Relaxed structures: VPtNi

Biaxial strain was applied to VPtNi in the (001) plane. Positive strain is tensile. Indices refer to the conventional cell of the ordered crystal (C2/c). The atoms and the rest of the lattice relaxed, so that the only stress is the imposed one.

VPtNi (C2/c), -1.2% biaxial strain in the (001) plane, relaxed in PBEsol (VASP):
{"group": "C2/c", "cell": {"a": 4.455, "b": 7.785, "c": 4.583, "beta": 109.99}, "sites": [["Ni", "4e", 0, 0.0796, 0.25], ["Pt", "4e", 0, 0.4093, 0.25], ["V", "4e", 0, 0.2497, 0.75]]}

VPtNi (C2/c), +1.2% biaxial strain in the (001) plane, relaxed in PBEsol (VASP):
{"group": "C2/c", "cell": {"a": 4.563, "b": 7.974, "c": 4.53, "beta": 110.59}, "sites": [["Ni", "4e", 0, 0.0793, 0.25], ["Pt", "4e", 0, 0.4075, 0.25], ["V", "4e", 0, 0.2496, 0.75]]}

VPtNi (C2/c), +2.4% biaxial strain in the (001) plane, relaxed in PBEsol (VASP):
{"group": "C2/c", "cell": {"a": 4.617, "b": 8.069, "c": 4.505, "beta": 110.88}, "sites": [["Ni", "4e", 0, 0.0792, 0.75], ["Pt", "4e", 0, 0.4065, 0.75], ["V", "4e", 0, 0.2493, 0.25]]}

VPtNi (C2/c), +2.4% biaxial strain in the (001) plane, other dimensions held, relaxed in PBEsol (VASP):
{"group": "C2/c", "cell": {"a": 4.617, "b": 8.069, "c": 4.57, "beta": 110.74}, "sites": [["Ni", "4e", 0, 0.0795, 0.75], ["Pt", "4e", 0, 0.4072, 0.75], ["V", "4e", 0, 0.2501, 0.25]]}
